Computed properties of TaNbPd2 (P4mm)

TaNbPd2 was derived from TaPd (P4/nmm) by replacing 50% of the Ta by V in an ordered pattern, then replacing V by Nb.

Method
Structure relaxed by r2SCAN in a DFT program. Relaxed separately: the hybrid HSE06, PBEsol and the machine-learned potential PET-MAD-S 1.6.

Computing times, on virtual CPUs of a shared AMD EPYC server
Method | k-points | One run
r2SCAN | 13×13×7 | 53 s on 1 CPU
PBEsol | 13×13×7 | 37 s on 1 CPU
r2SCAN+SOC | 13×13×7 | 1.8 min on 1 CPU
HSE06 | 11×11×6 | 35 s on 6 CPUs
PET-MAD-S 1.6 | n/a | under 1 s on 1 CPU
One run is the wall time to compute the 4-atom cell from scratch, at fixed geometry with those k-points, plus any analysis of its bands, orbitals and charges, which differs between methods.

HSE06 tends to make a metal's bands too wide and its moments too large, so a GGA is often nearer to measurement. The density of states is a broadened average over interpolated bands, and can be 20% or more from the value at the Fermi level itself.

Properties
Property | Method and value
Formation energy (eV/atom) | r2SCAN gives −0.337, HSE06 gives −0.451, PBEsol gives −0.333, PET-MAD-S 1.6 gives −0.357
Volume per atom (Å³) | r2SCAN gives 16.47, HSE06 gives 16.37, PBEsol gives 16.15, PET-MAD-S 1.6 gives 16.48
Bulk modulus (GPa) | PBEsol gives 216, PET-MAD-S 1.6 gives 187
Density of states at E_F (states/eV per atom) | r2SCAN gives 0.64, HSE06 gives 0.43, PBEsol gives 0.69
Shear modulus (GPa) | PBEsol gives 47, PET-MAD-S 1.6 gives 48
Highest phonon at Γ (cm⁻¹) | r2SCAN gives 218, HSE06 gives 228, PBEsol gives 219, PET-MAD-S 1.6 gives 221

It has no band gap in r2SCAN, and the states at the Fermi level are mainly Nb d and Ta d. It has none in HSE06 either.

Stability
At 0 K, r2SCAN finds no imaginary vibration at the zone centre.

Structure
data_TaNbPd2
_symmetry_space_group_name_H-M 'P4mm'
_symmetry_Int_Tables_number 99
_cell_length_a 3.298
_cell_length_b 3.298
_cell_length_c 6.057
_cell_angle_alpha 90
_cell_angle_beta 90
_cell_angle_gamma 90
loop_
_atom_site_label
_atom_site_fract_x
_atom_site_fract_y
_atom_site_fract_z
Pd1 0.5 0.5 0.6318
Pd2 0 0 0.37
Nb1 0.5 0.5 0.1437
Ta1 0 0 0.8545